Relaxed structures: Ta2Se

Biaxial strain was applied to Ta2Se in the (001) plane. Positive strain is tensile. The atoms and the rest of the lattice relaxed, so that the only stress is the imposed one.

Ta2Se (P4/nmm), relaxed in vdW-DF (SIESTA):
{"group": "P4/nmm", "origin": 2, "cell": {"a": 3.426, "c": 10.63}, "sites": [["Se", "2c", 0.25, 0.25, 0.6504], ["Ta", "2c", 0.25, 0.25, 0.2244], ["Ta", "2c", 0.25, 0.25, 0.9278]]}

Ta2Se (P4/nmm), +1% biaxial strain in the (001) plane, relaxed in r2SCAN+D3(BJ) (our DFT code):
{"group": "P4/nmm", "origin": 2, "cell": {"a": 3.397, "c": 9.834}, "sites": [["Se", "2c", 0.25, 0.25, 0.638], ["Ta", "2c", 0.25, 0.25, 0.2414], ["Ta", "2c", 0.25, 0.25, 0.9235]]}

Ta2Se (P4/nmm), +1% biaxial strain in the (001) plane, relaxed in rVV10 (our DFT code):
{"group": "P4/nmm", "origin": 2, "cell": {"a": 3.444, "c": 10.104}, "sites": [["Se", "2c", 0.25, 0.25, 0.64], ["Ta", "2c", 0.25, 0.25, 0.2365], ["Ta", "2c", 0.25, 0.25, 0.9248]]}

Ta2Se (P4/nmm), +1% biaxial strain in the (001) plane, relaxed in LDA (GPAW):
{"group": "P4/nmm", "origin": 2, "cell": {"a": 3.366, "c": 9.59}, "sites": [["Se", "2c", 0.25, 0.25, 0.633], ["Ta", "2c", 0.25, 0.25, 0.245], ["Ta", "2c", 0.25, 0.25, 0.9233]]}

Ta2Se (P4/nmm), +1% biaxial strain in the (001) plane, relaxed in SCAN+rVV10 (VASP):
{"group": "P4/nmm", "origin": 2, "cell": {"a": 3.388, "c": 9.943}, "sites": [["Se", "2c", 0.25, 0.25, 0.6427], ["Ta", "2c", 0.25, 0.25, 0.2361], ["Ta", "2c", 0.25, 0.25, 0.9252]]}

Ta2Se (P4/nmm), +1% biaxial strain in the (001) plane, relaxed in HSE06+D3(BJ) (our DFT code):
{"group": "P4/nmm", "origin": 2, "cell": {"a": 3.361, "c": 9.281}, "sites": [["Se", "2c", 0.25, 0.25, 0.6193], ["Ta", "2c", 0.25, 0.25, 0.2587], ["Ta", "2c", 0.25, 0.25, 0.9185]]}

Ta2Se (P4/nmm), +1% biaxial strain in the (001) plane, relaxed in vdW-DF (SIESTA):
{"group": "P4/nmm", "origin": 2, "cell": {"a": 3.46, "c": 10.54}, "sites": [["Se", "2c", 0.25, 0.25, 0.6508], ["Ta", "2c", 0.25, 0.25, 0.2245], ["Ta", "2c", 0.25, 0.25, 0.928]]}

Ta2Se (P4/nmm), +2% biaxial strain in the (001) plane, relaxed in r2SCAN+D3(BJ) (our DFT code):
{"group": "P4/nmm", "origin": 2, "cell": {"a": 3.431, "c": 9.775}, "sites": [["Se", "2c", 0.25, 0.25, 0.6386], ["Ta", "2c", 0.25, 0.25, 0.2414], ["Ta", "2c", 0.25, 0.25, 0.9238]]}

Ta2Se (P4/nmm), +2% biaxial strain in the (001) plane, relaxed in rVV10 (our DFT code):
{"group": "P4/nmm", "origin": 2, "cell": {"a": 3.478, "c": 10.028}, "sites": [["Se", "2c", 0.25, 0.25, 0.6404], ["Ta", "2c", 0.25, 0.25, 0.2367], ["Ta", "2c", 0.25, 0.25, 0.925]]}

Ta2Se (P4/nmm), +2% biaxial strain in the (001) plane, relaxed in LDA (GPAW):
{"group": "P4/nmm", "origin": 2, "cell": {"a": 3.399, "c": 9.523}, "sites": [["Se", "2c", 0.25, 0.25, 0.6332], ["Ta", "2c", 0.25, 0.25, 0.2454], ["Ta", "2c", 0.25, 0.25, 0.9234]]}

Ta2Se (P4/nmm), +2% biaxial strain in the (001) plane, relaxed in SCAN+rVV10 (VASP):
{"group": "P4/nmm", "origin": 2, "cell": {"a": 3.421, "c": 9.87}, "sites": [["Se", "2c", 0.25, 0.25, 0.6428], ["Ta", "2c", 0.25, 0.25, 0.2366], ["Ta", "2c", 0.25, 0.25, 0.9253]]}

Ta2Se (P4/nmm), +2% biaxial strain in the (001) plane, relaxed in HSE06+D3(BJ) (our DFT code):
{"group": "P4/nmm", "origin": 2, "cell": {"a": 3.394, "c": 9.236}, "sites": [["Se", "2c", 0.25, 0.25, 0.6207], ["Ta", "2c", 0.25, 0.25, 0.2578], ["Ta", "2c", 0.25, 0.25, 0.9191]]}

Ta2Se (P4/nmm), +2% biaxial strain in the (001) plane, relaxed in vdW-DF (SIESTA):
{"group": "P4/nmm", "origin": 2, "cell": {"a": 3.495, "c": 10.46}, "sites": [["Se", "2c", 0.25, 0.25, 0.6512], ["Ta", "2c", 0.25, 0.25, 0.2243], ["Ta", "2c", 0.25, 0.25, 0.9282]]}

Ta2Se (P4/nmm), +3% biaxial strain in the (001) plane, relaxed in r2SCAN+D3(BJ) (our DFT code):
{"group": "P4/nmm", "origin": 2, "cell": {"a": 3.464, "c": 9.724}, "sites": [["Se", "2c", 0.25, 0.25, 0.6392], ["Ta", "2c", 0.25, 0.25, 0.2413], ["Ta", "2c", 0.25, 0.25, 0.9241]]}

Ta2Se (P4/nmm), +3% biaxial strain in the (001) plane, relaxed in rVV10 (our DFT code):
{"group": "P4/nmm", "origin": 2, "cell": {"a": 3.512, "c": 9.967}, "sites": [["Se", "2c", 0.25, 0.25, 0.6408], ["Ta", "2c", 0.25, 0.25, 0.2366], ["Ta", "2c", 0.25, 0.25, 0.9252]]}

Ta2Se (P4/nmm), +3% biaxial strain in the (001) plane, relaxed in LDA (GPAW):
{"group": "P4/nmm", "origin": 2, "cell": {"a": 3.433, "c": 9.463}, "sites": [["Se", "2c", 0.25, 0.25, 0.6335], ["Ta", "2c", 0.25, 0.25, 0.2458], ["Ta", "2c", 0.25, 0.25, 0.9236]]}

Ta2Se (P4/nmm), +3% biaxial strain in the (001) plane, relaxed in SCAN+rVV10 (VASP):
{"group": "P4/nmm", "origin": 2, "cell": {"a": 3.455, "c": 9.812}, "sites": [["Se", "2c", 0.25, 0.25, 0.6431], ["Ta", "2c", 0.25, 0.25, 0.2366], ["Ta", "2c", 0.25, 0.25, 0.9255]]}

Ta2Se (P4/nmm), +3% biaxial strain in the (001) plane, relaxed in HSE06+D3(BJ) (our DFT code):
{"group": "P4/nmm", "origin": 2, "cell": {"a": 3.428, "c": 9.204}, "sites": [["Se", "2c", 0.25, 0.25, 0.6221], ["Ta", "2c", 0.25, 0.25, 0.2569], ["Ta", "2c", 0.25, 0.25, 0.9198]]}

Ta2Se (P4/nmm), +3% biaxial strain in the (001) plane, relaxed in vdW-DF (SIESTA):
{"group": "P4/nmm", "origin": 2, "cell": {"a": 3.529, "c": 10.403}, "sites": [["Se", "2c", 0.25, 0.25, 0.652], ["Ta", "2c", 0.25, 0.25, 0.2239], ["Ta", "2c", 0.25, 0.25, 0.9286]]}

Ta2Se (P4/nmm), +3% biaxial strain in the (001) plane, other dimensions held, relaxed in r2SCAN+D3(BJ) (our DFT code):
{"group": "P4/nmm", "origin": 2, "cell": {"a": 3.464, "c": 9.907}, "sites": [["Se", "2c", 0.25, 0.25, 0.6445], ["Ta", "2c", 0.25, 0.25, 0.237], ["Ta", "2c", 0.25, 0.25, 0.9252]]}

Ta2Se (P4/nmm), +3% biaxial strain in the (001) plane, other dimensions held, relaxed in rVV10 (our DFT code):
{"group": "P4/nmm", "origin": 2, "cell": {"a": 3.512, "c": 10.194}, "sites": [["Se", "2c", 0.25, 0.25, 0.6472], ["Ta", "2c", 0.25, 0.25, 0.2317], ["Ta", "2c", 0.25, 0.25, 0.9266]]}

Ta2Se (P4/nmm), +3% biaxial strain in the (001) plane, other dimensions held, relaxed in LDA (GPAW):
{"group": "P4/nmm", "origin": 2, "cell": {"a": 3.433, "c": 9.671}, "sites": [["Se", "2c", 0.25, 0.25, 0.6401], ["Ta", "2c", 0.25, 0.25, 0.2403], ["Ta", "2c", 0.25, 0.25, 0.925]]}

Ta2Se (P4/nmm), +3% biaxial strain in the (001) plane, other dimensions held, relaxed in SCAN+rVV10 (VASP):
{"group": "P4/nmm", "origin": 2, "cell": {"a": 3.455, "c": 10.033}, "sites": [["Se", "2c", 0.25, 0.25, 0.6498], ["Ta", "2c", 0.25, 0.25, 0.2314], ["Ta", "2c", 0.25, 0.25, 0.9267]]}

Ta2Se (P4/nmm), +3% biaxial strain in the (001) plane, other dimensions held, relaxed in HSE06+D3(BJ) (our DFT code):
{"group": "P4/nmm", "origin": 2, "cell": {"a": 3.428, "c": 9.336}, "sites": [["Se", "2c", 0.25, 0.25, 0.626], ["Ta", "2c", 0.25, 0.25, 0.2532], ["Ta", "2c", 0.25, 0.25, 0.9207]]}

Ta2Se (P4/nmm), +3% biaxial strain in the (001) plane, other dimensions held, relaxed in vdW-DF (SIESTA):
{"group": "P4/nmm", "origin": 2, "cell": {"a": 3.529, "c": 10.627}, "sites": [["Se", "2c", 0.25, 0.25, 0.6589], ["Ta", "2c", 0.25, 0.25, 0.2193], ["Ta", "2c", 0.25, 0.25, 0.93]]}
